Relaxed structures: In8P3As5

One point defect at a time was put into In8P3As5: As vacancy (site 2 of 5); In vacancy (site 6 of 8). The perfect cell has 32 atoms. Its lattice was held, and the atoms relaxed.

In8P3As5 (Pm), relaxed in PBEsol (Quantum ESPRESSO):
{"group": "Pm", "cell": {"a": 7.355, "b": 4.248, "c": 14.1, "beta": 100.06}, "sites": [["As", "1a", 0.5014, 0, 0.5015], ["As", "1a", 0.9973, 0, 0.9975], ["As", "1b", 0.2493, 0.5, 0.2499], ["As", "1b", 0.5012, 0.5, 0.9981], ["As", "1b", 0.999, 0.5, 0.5007], ["In", "1a", 0.1888, 0, 0.5664], ["In", "1a", 0.4439, 0, 0.3121], ["In", "1a", 0.6883, 0, 0.0662], ["In", "1a", 0.9357, 0, 0.808], ["In", "1b", 0.1876, 0.5, 0.0611], ["In", "1b", 0.4365, 0.5, 0.8081], ["In", "1b", 0.6893, 0.5, 0.5679], ["In", "1b", 0.9306, 0.5, 0.311], ["P", "1a", 0.2501, 0, 0.7504], ["P", "1a", 0.7506, 0, 0.2503], ["P", "1b", 0.7504, 0.5, 0.7509]]}

A neutral As vacancy (site 2 of 5) in In8P3As5 (Pm), 32-atom cell, relaxed in r2SCAN (VASP):
31
Lattice="-7.3843 4.2662 0.0022 -7.3843 -4.2662 0.0022 4.9188 0 13.9281" pbc="T T T"
In -5.72 -2.133 0.496
In -6.173 2.133 0.842
In -9.775 -0.021 0.939
In -2.391 0.021 0.937
As -6.061 -2.133 3.255
P -9.812 0.005 3.504
P -2.428 -0.005 3.501
As -6.124 2.133 3.478
In -8.553 -2.133 4.288
In -12.258 0.031 4.329
In -4.874 -0.031 4.327
In -8.615 2.133 4.353
As -1.254 -2.133 6.998
As -4.946 -0.01 6.979
As 2.438 0.01 6.976
As -1.264 2.133 6.999
In -3.718 -2.133 7.915
In -7.403 0.004 7.926
In -0.019 -0.004 7.924
In -3.759 2.133 7.933
P -3.73 -2.133 10.466
P -7.458 -0.008 10.508
P -0.074 0.008 10.506
P -3.9 2.133 10.53
In -6.19 -2.133 11.257
In -9.942 -0.052 11.26
In -2.558 0.052 11.258
In -6.367 2.133 11.569
As -2.425 -4.225 13.888
As -6.14 -2.133 13.915
As -2.425 -0.041 13.888

A neutral As vacancy (site 2 of 5) in In8P3As5 (Pm), 32-atom cell, relaxed in PBEsol (Quantum ESPRESSO):
31
Lattice="-7.3553 4.2481 0.0032 -7.3553 -4.2481 0.0032 4.8976 0 13.8814" pbc="T T T"
In -5.628 -2.124 0.488
In -6.169 2.124 0.829
In -9.747 -0.016 0.938
In -2.392 0.016 0.935
As -6.038 -2.124 3.229
P -9.778 0.008 3.495
P -2.423 -0.008 3.492
As -6.101 2.124 3.463
In -8.522 -2.124 4.26
In -12.213 0.034 4.317
In -4.858 -0.034 4.314
In -8.581 2.124 4.337
As -1.254 -2.124 6.975
As -4.93 -0.009 6.959
As 2.426 0.009 6.955
As -1.259 2.124 6.969
In -3.708 -2.124 7.897
In -7.378 0.004 7.905
In -0.022 -0.004 7.901
In -3.741 2.124 7.911
P -3.716 -2.124 10.437
P -7.434 -0.01 10.478
P -0.079 0.01 10.475
P -3.882 2.124 10.499
In -6.165 -2.124 11.222
In -9.907 -0.049 11.236
In -2.552 0.049 11.233
In -6.334 2.124 11.501
As -2.413 -4.181 13.854
As -6.131 -2.124 13.87
As -2.413 -0.067 13.854
